Relaxed structures: As31Te

A second Te atom was put on As sites at different distances from the first, in Te-doped As. All runs used one cell of 32 atoms, in which the atoms and the lattice relaxed.

As31Te (R3m), relaxed in PBEsol:
{"group": "R3m", "cell": {"a": 15.173, "c": 10.247}, "sites": [["As", "3a", 0, 0, 0.7299], ["As", "9b", 0.0004, 0.5002, 0.7299], ["As", "9b", 0.0032, 0.5016, 0.2635], ["As", "9b", 0.0832, 0.1664, 0.938], ["As", "9b", 0.0899, 0.1797, 0.4056], ["As", "9b", 0.1658, 0.0829, 0.6039], ["As", "9b", 0.168, 0.084, 0.0613], ["As", "18c", 0.0005, 0.2522, 0.2726], ["As", "18c", 0.0017, 0.2495, 0.728], ["Te", "3a", 0, 0, 0.2599]]}

As15Te (C2/m), close pair, relaxed in PBEsol:
{"group": "C2/m", "cell": {"a": 11.223, "b": 15.295, "c": 9.336, "beta": 119.88}, "sites": [["As", "4i", 0.1074, 0, 0.4829], ["As", "4i", 0.1439, 0.5, 0.0179], ["As", "4i", 0.1463, 0, 0.0199], ["As", "8j", 0.0118, 0.3637, 0.2548], ["As", "8j", 0.0208, 0.1222, 0.2713], ["As", "8j", 0.1016, 0.2469, 0.476], ["As", "8j", 0.1417, 0.252, 0.0093], ["As", "8j", 0.2206, 0.3732, 0.2203], ["As", "8j", 0.2244, 0.125, 0.2265], ["Te", "4i", 0.1302, 0.5, 0.4937]]}

As15Te (P1), middle pair, relaxed in PBEsol:
32
Lattice="-0.048 8.7598 -3.4481 7.6096 4.3386 3.4487 7.655 -4.4201 -3.4447" pbc="T T T"
As 5.652 1.081 -4.17
Te 7.604 4.332 -4.219
As 1.863 7.611 -4.164
Te 9.5 7.621 -4.216
As 7.641 -2.229 -4.083
As 3.739 4.375 -4.092
As 9.566 1.021 -4.028
As 11.483 4.285 -4.006
As 13.351 7.577 -4.027
As 5.636 7.662 -4.039
As 7.646 -0.051 -2.767
As 5.552 3.197 -2.779
As 3.733 6.552 -2.801
As 9.702 3.13 -2.638
As 11.593 6.404 -2.637
As 7.423 6.63 -2.596
As 3.841 2.195 -0.717
As 11.391 2.177 -0.722
As 5.748 5.461 -0.713
As 7.598 8.662 -0.717
As 7.581 2.188 -0.643
As 9.492 5.435 -0.643
As 1.921 1.074 0.544
As 5.692 1.104 0.648
As 3.823 4.338 0.627
As 11.402 4.332 0.588
As 7.598 4.365 0.649
As 5.741 7.601 0.629
As 9.471 7.61 0.647
As 7.607 10.892 0.628
As 13.367 1.017 0.681
As 9.508 1.206 0.669

As15Te (Cm), far pair, relaxed in PBEsol:
{"group": "Cm", "cell": {"a": 11.163, "b": 15.398, "c": 9.405, "beta": 120.89}, "sites": [["As", "2a", 0.0105, 0.5, 0.7801], ["As", "2a", 0.0226, 0, 0.7671], ["As", "2a", 0.2393, 0, 0.7347], ["As", "2a", 0.2605, 0, 0.2652], ["As", "2a", 0.4774, 0, 0.233], ["As", "2a", 0.4896, 0.5, 0.2199], ["As", "4b", 0.0128, 0.246, 0.76], ["As", "4b", 0.1004, 0.124, 0.9717], ["As", "4b", 0.1027, 0.3745, 0.9821], ["As", "4b", 0.1407, 0.3604, 0.5071], ["As", "4b", 0.1476, 0.121, 0.5214], ["As", "4b", 0.2232, 0.2448, 0.7253], ["As", "4b", 0.2767, 0.2448, 0.2747], ["As", "4b", 0.3523, 0.121, 0.4786], ["As", "4b", 0.3592, 0.3604, 0.4928], ["As", "4b", 0.3973, 0.3745, 0.0178], ["As", "4b", 0.3996, 0.124, 0.0283], ["As", "4b", 0.4873, 0.246, 0.2401], ["Te", "2a", 0.2425, 0.5, 0.7422], ["Te", "2a", 0.2576, 0.5, 0.258]]}
